Monoclinic Sc2B2O4SeS from first principles

This crystal was built from YBO2Se (Cmc21) by replacing 50% of the Se by S in an ordered pattern, then replacing Y by Sc.

r2SCAN: meta-GGA DFT (our DFT code), gave the structure
HSE06: hybrid DFT (VASP), at the r2SCAN geometry
PBEsol: plane-wave DFT (our DFT code), relaxed for itself

Computing times, on virtual CPUs of a shared AMD EPYC server
Method | k-points | One run
r2SCAN (our DFT code) | 5×5×6 | 67 s on 1 CPU
PBEsol (our DFT code) | 5×5×6 | 53 s on 1 CPU
r2SCAN+D3(BJ) (our DFT code) | 5×5×6 | 50 s on 1 CPU
DD-PBE0+SOC (our DFT code) | 3×3×4 | 4.4 min on 2 CPUs
HSE06 (VASP) | 3×3×4 | not given
HSE06+BSE (VASP) | 5×5×7 | not given
One run is the wall time to compute the 10-atom cell from scratch, at fixed geometry with those k-points, plus any analysis of its bands, orbitals and charges, which differs between methods. One run of DD-PBE0+SOC (our DFT code) leaves out the run for its permittivity. The time of a method with +BSE in its name includes its semilocal bands and screening, but not the run whose gap it borrows.

The formation energy's elemental references include the S8 molecule.

Monoclinic, Cm (No. 8), with a = 15.730 Å, b = 5.165 Å, c = 4.039 Å, β = 90.4°
B 2a (0.0431, 0, 0.090), 2a (0.9576, 0, 0.587)
O 2a (0.0345, 0, 0.429), 2a (0.9657, 0, 0.927), 2a (0.1220, 0, 0.983), 2a (0.8782, 0, 0.478)
S 2a (0.3069, 0, 0.982)
Se 2a (0.6887, 0, 0.481)
Sc 2a (0.1837, 0, 0.515), 2a (0.8194, 0, 0.999)

Sc has 3 O at 2.13 to 2.37, 2 S at 2.59 to 2.91 and 2 Se at 2.59 to 2.92 Å; B has 3 O at 1.32 to 1.38 Å.

Property | r2SCAN | HSE06 | PBEsol
Band gap (eV) | 2.15 | 2.84 | 1.76
Formation energy (eV/atom) | −2.575 | n/a | −2.388
Volume per atom (Å³) | 16.41 | n/a | 16.16
Mean static permittivity | 14.4 | n/a | 15.2
Harmonic-mean electron mass (m_e) | 1.554 | n/a | 1.367
Long-wavelength refractive index | 2.15 | n/a | 2.27

In r2SCAN the gap is indirect; the valence edge is mainly Se p and S p; the conduction edge is mainly Sc d. AK13 in the program VASP disagrees on the harmonic-mean electron mass, giving 3.186 m_e. Excitons were added by the Bethe-Salpeter equation (HSE06+BSE, in VASP), on r2SCAN bands moved rigidly to the gap of HSE06. In tests, such excitons' binding energies lay 10 to 90% above those of published calculations. The ions are held still. In a polar crystal their screening weakens the real binding, at times severalfold if it is well under 1 eV. HSE06's gap is often 1 to 3 eV too narrow in a wide-gap crystal, and about 1 eV in a thin film, which puts the excitons too low by as much, and an index up to 15% too high. In HSE06+BSE, the lowest direct exciton's binding energy is 0.59 eV and the lowest bright exciton's energy is 2.47 eV. The binding energy counts from the smallest direct gap, and that exciton is bright.

At 0 K, r2SCAN finds no imaginary vibration at the zone centre, though PBEsol finds almost no stiffness against one strain.